Relaxed structures: HfZrO4

A uniaxial stress strained HfZrO4 along [110]. Positive strain is tensile. The atoms and the rest of the lattice relaxed, so that the only stress is the imposed one.

HfZrO4 (P-4m2), -1.6% uniaxial strain along [110], relaxed in PBEsol (VASP):
{"group": "C222", "cell": {"a": 4.967, "b": 5.068, "c": 5.17}, "sites": [["Hf", "2a", 0, 0, 0], ["O", "4k", 0.25, 0.25, 0.2006], ["O", "4k", 0.25, 0.25, 0.705], ["Zr", "2c", 0, 0.5, 0.5]]}

HfZrO4 (P-4m2), -1.6% uniaxial strain along [110], relaxed in LDA (Quantum ESPRESSO):
{"group": "C222", "cell": {"a": 4.936, "b": 5.036, "c": 5.113}, "sites": [["Hf", "2a", 0, 0, 0], ["O", "4k", 0.25, 0.25, 0.2063], ["O", "4k", 0.25, 0.25, 0.7093], ["Zr", "2c", 0, 0.5, 0.5]]}

HfZrO4 (P-4m2), -0.8% uniaxial strain along [110], relaxed in PBEsol (VASP):
{"group": "C222", "cell": {"a": 5.007, "b": 5.058, "c": 5.161}, "sites": [["Hf", "2a", 0, 0, 0], ["O", "4k", 0.25, 0.25, 0.2005], ["O", "4k", 0.25, 0.25, 0.7048], ["Zr", "2c", 0, 0.5, 0.5]]}

HfZrO4 (P-4m2), -0.8% uniaxial strain along [110], relaxed in LDA (Quantum ESPRESSO):
{"group": "C222", "cell": {"a": 4.976, "b": 5.026, "c": 5.105}, "sites": [["Hf", "2a", 0, 0, 0], ["O", "4k", 0.25, 0.25, 0.2062], ["O", "4k", 0.25, 0.25, 0.7092], ["Zr", "2c", 0, 0.5, 0.5]]}

HfZrO4 (P-4m2), +0.8% uniaxial strain along [110], relaxed in PBEsol (VASP):
{"group": "C222", "cell": {"a": 5.038, "b": 5.088, "c": 5.148}, "sites": [["Hf", "2a", 0, 0, 0], ["O", "4k", 0.25, 0.25, 0.296], ["O", "4k", 0.25, 0.25, 0.8003], ["Zr", "2c", 0, 0.5, 0.5]]}

HfZrO4 (P-4m2), +0.8% uniaxial strain along [110], relaxed in LDA (Quantum ESPRESSO):
{"group": "C222", "cell": {"a": 5.007, "b": 5.057, "c": 5.091}, "sites": [["Hf", "2a", 0, 0, 0], ["O", "4k", 0.25, 0.25, 0.2915], ["O", "4k", 0.25, 0.25, 0.7945], ["Zr", "2c", 0, 0.5, 0.5]]}

HfZrO4 (P-4m2), +1.6% uniaxial strain along [110], relaxed in PBEsol (VASP):
{"group": "C222", "cell": {"a": 5.028, "b": 5.128, "c": 5.143}, "sites": [["Hf", "2a", 0, 0, 0], ["O", "4k", 0.25, 0.25, 0.2967], ["O", "4k", 0.25, 0.25, 0.801], ["Zr", "2c", 0, 0.5, 0.5]]}

HfZrO4 (P-4m2), +1.6% uniaxial strain along [110], relaxed in LDA (Quantum ESPRESSO):
{"group": "C222", "cell": {"a": 4.998, "b": 5.097, "c": 5.087}, "sites": [["Hf", "2a", 0, 0, 0], ["O", "4k", 0.25, 0.25, 0.2922], ["O", "4k", 0.25, 0.25, 0.7952], ["Zr", "2c", 0, 0.5, 0.5]]}

HfZrO4 (P-4m2), +1.6% uniaxial strain along [110], other dimensions held, relaxed in PBEsol (VASP):
{"group": "C222", "cell": {"a": 5.048, "b": 5.128, "c": 5.154}, "sites": [["Hf", "2a", 0, 0, 0], ["O", "4k", 0.25, 0.25, 0.2978], ["O", "4k", 0.25, 0.25, 0.8021], ["Zr", "2c", 0, 0.5, 0.5]]}

HfZrO4 (P-4m2), +1.6% uniaxial strain along [110], other dimensions held, relaxed in LDA (Quantum ESPRESSO):
{"group": "C222", "cell": {"a": 5.017, "b": 5.097, "c": 5.097}, "sites": [["Hf", "2a", 0, 0, 0], ["O", "4k", 0.25, 0.25, 0.2934], ["O", "4k", 0.25, 0.25, 0.7964], ["Zr", "2c", 0, 0.5, 0.5]]}
